Relaxed structures: HfZr3O8

Biaxial strain was applied to HfZr3O8 in the (001) plane. Positive strain is tensile. Indices refer to the conventional cell of the ordered crystal (Amm2). On the tetragonal axes of the simpler crystal in which Zr and Hf aren't told apart, (001) is of the type {001}. The atoms and the rest of the lattice relaxed, so that the only stress is the imposed one.

HfZr3O8 (Amm2), relaxed in PBE (GPAW):
{"group": "Amm2", "cell": {"a": 3.61, "b": 7.218, "c": 10.513}, "sites": [["Hf", "2a", 0, 0, 0.9996], ["O", "2b", 0.5, 0, 0.1525], ["O", "2b", 0.5, 0, 0.4029], ["O", "2b", 0.5, 0, 0.653], ["O", "2b", 0.5, 0, 0.9028], ["O", "4d", 0, 0.2484, 0.8473], ["O", "4d", 0, 0.2499, 0.5972], ["Zr", "2a", 0, 0, 0.5003], ["Zr", "4e", 0.5, 0.2497, 0.75]]}

HfZr3O8 (Amm2), -1% biaxial strain in the (001) plane, relaxed in PBE (GPAW):
{"group": "Amm2", "cell": {"a": 3.572, "b": 7.145, "c": 10.561}, "sites": [["Hf", "2a", 0, 0, 0.9997], ["O", "2b", 0.5, 0, 0.1518], ["O", "2b", 0.5, 0, 0.4023], ["O", "2b", 0.5, 0, 0.6523], ["O", "2b", 0.5, 0, 0.9021], ["O", "4d", 0, 0.2487, 0.8479], ["O", "4d", 0, 0.2498, 0.5978], ["Zr", "2a", 0, 0, 0.5003], ["Zr", "4e", 0.5, 0.2497, 0.75]]}

HfZr3O8 (Amm2), -2% biaxial strain in the (001) plane, relaxed in PBE (GPAW):
{"group": "Amm2", "cell": {"a": 3.536, "b": 7.072, "c": 10.615}, "sites": [["Hf", "2a", 0, 0, 0.9997], ["O", "2b", 0.5, 0, 0.1513], ["O", "2b", 0.5, 0, 0.4018], ["O", "2b", 0.5, 0, 0.6519], ["O", "2b", 0.5, 0, 0.9015], ["O", "4d", 0, 0.2488, 0.8484], ["O", "4d", 0, 0.2498, 0.5983], ["Zr", "2a", 0, 0, 0.5003], ["Zr", "4e", 0.5, 0.2498, 0.75]]}

HfZr3O8 (Amm2), -3% biaxial strain in the (001) plane, relaxed in PBE (GPAW):
{"group": "Amm2", "cell": {"a": 3.5, "b": 7.0, "c": 10.677}, "sites": [["Hf", "2a", 0, 0, 0.9998], ["O", "2b", 0.5, 0, 0.1509], ["O", "2b", 0.5, 0, 0.4015], ["O", "2b", 0.5, 0, 0.6516], ["O", "2b", 0.5, 0, 0.9012], ["O", "4d", 0, 0.249, 0.8487], ["O", "4d", 0, 0.2497, 0.5987], ["Zr", "2a", 0, 0, 0.5003], ["Zr", "4e", 0.5, 0.2498, 0.75]]}

HfZr3O8 (Amm2), -3% biaxial strain in the (001) plane, other dimensions held, relaxed in PBE (GPAW):
{"group": "Amm2", "cell": {"a": 3.5, "b": 7.0, "c": 10.519}, "sites": [["Hf", "2a", 0, 0, 0.9998], ["O", "2b", 0.5, 0, 0.1486], ["O", "2b", 0.5, 0, 0.3991], ["O", "2b", 0.5, 0, 0.6493], ["O", "2b", 0.5, 0, 0.8989], ["O", "4d", 0, 0.249, 0.851], ["O", "4d", 0, 0.2497, 0.601], ["Zr", "2a", 0, 0, 0.5002], ["Zr", "4e", 0.5, 0.2498, 0.75]]}
